Relaxed structures: LiCaBi

Films of LiCaBi were cut with (001), (010) or (100) faces. Each has the bulk's composition, and bare surfaces. The in-plane lattice was held at the bulk's, and all atoms relaxed.

LiCaBi (Pnma), relaxed in PBEsol:
{"group": "Pnma", "cell": {"a": 7.695, "b": 4.687, "c": 8.399}, "sites": [["Bi", "4c", 0.2313, 0.75, 0.1001], ["Ca", "4c", 0.0099, 0.25, 0.2974], ["Li", "4c", 0.1528, 0.25, 0.9278]]}

The (001) surface of LiCaBi (Pnma), 12.6 Å film, relaxed in PBEsol:
18
Lattice="7.6955 0 0 0 4.6871 0 0 0 24.8018" pbc="T T F"
Ca 3.983 3.515 6.816
Bi 5.827 1.172 7.354
Li 0.885 1.172 7.607
Li 6.616 3.515 8.676
Bi 1.76 3.515 9.01
Ca 3.908 1.172 9.939
Ca 0.036 1.172 10.72
Bi 5.63 3.515 11.576
Li 2.669 3.515 11.779
Li 5.026 1.172 13.022
Bi 2.065 1.172 13.225
Ca 7.659 3.515 14.082
Ca 3.788 3.515 14.863
Bi 5.936 1.172 15.792
Li 1.079 1.172 16.125
Li 6.81 3.515 17.195
Bi 1.869 3.515 17.447
Ca 3.712 1.172 17.986

The (001) surface of LiCaBi (Pnma), 12.6 Å film, relaxed in r2SCAN:
18
Lattice="7.7918 0 0 0 4.7099 0 0 0 24.8018" pbc="T T F"
Ca 4.044 3.532 6.756
Bi 5.896 1.177 7.29
Li 0.868 1.177 7.564
Li 6.731 3.532 8.594
Bi 1.793 3.532 8.96
Ca 3.972 1.177 9.906
Ca 0.047 1.177 10.704
Bi 5.709 3.532 11.57
Li 2.72 3.532 11.775
Li 5.072 1.177 13.026
Bi 2.083 1.177 13.231
Ca 7.744 3.532 14.098
Ca 3.82 3.532 14.896
Bi 5.998 1.177 15.842
Li 1.061 1.177 16.207
Li 6.924 3.532 17.237
Bi 1.896 3.532 17.511
Ca 3.748 1.177 18.046

The (010) surface of LiCaBi (Pnma), 11.7 Å film, relaxed in PBEsol:
30
Lattice="8.3985 0 0 0 7.6955 0 0 0 22.3742" pbc="T T F"
Li 7.082 0.947 5.843
Li 5.516 4.795 5.843
Bi 4.654 2.169 6.387
Bi 7.944 6.016 6.387
Ca 2.329 0.076 6.765
Ca 1.87 3.923 6.765
Ca 5.992 0.026 8.734
Ca 6.606 3.874 8.734
Bi 0.699 1.816 8.821
Bi 3.501 5.664 8.821
Li 3.566 2.609 8.936
Li 0.634 6.456 8.936
Ca 2.51 0.12 11.187
Li 7.737 1.202 11.187
Bi 5.055 2.103 11.187
Ca 1.689 3.968 11.187
Li 4.861 5.05 11.187
Bi 7.543 5.95 11.187
Li 3.566 2.609 13.438
Li 0.634 6.456 13.438
Ca 5.992 0.026 13.64
Bi 0.699 1.816 13.554
Ca 6.606 3.874 13.64
Bi 3.501 5.664 13.554
Ca 2.329 0.076 15.609
Ca 1.87 3.923 15.609
Bi 4.654 2.169 15.987
Bi 7.944 6.016 15.987
Li 7.082 0.947 16.531
Li 5.516 4.795 16.531

The (100) surface of LiCaBi (Pnma), 11.5 Å film, relaxed in PBEsol:
18
Lattice="4.6871 0 0 0 8.3985 0 0 0 24.2553" pbc="T T F"
Li 3.515 4.069 5.525
Bi 1.172 4.688 6.653
Ca 3.515 6.124 8.146
Ca 1.172 2.099 8.418
Li 1.172 4.851 9.757
Bi 1.172 7.667 10.125
Bi 3.515 3.361 10.246
Li 3.515 0.617 10.819
Ca 3.515 6.043 11.992
Ca 1.172 2.356 12.263
Li 1.172 7.781 13.436
Bi 1.172 5.037 14.009
Bi 3.515 0.731 14.131
Li 3.515 3.548 14.499
Ca 3.515 6.299 15.837
Ca 1.172 2.274 16.109
Bi 3.515 3.711 17.602
Li 1.172 4.33 18.73
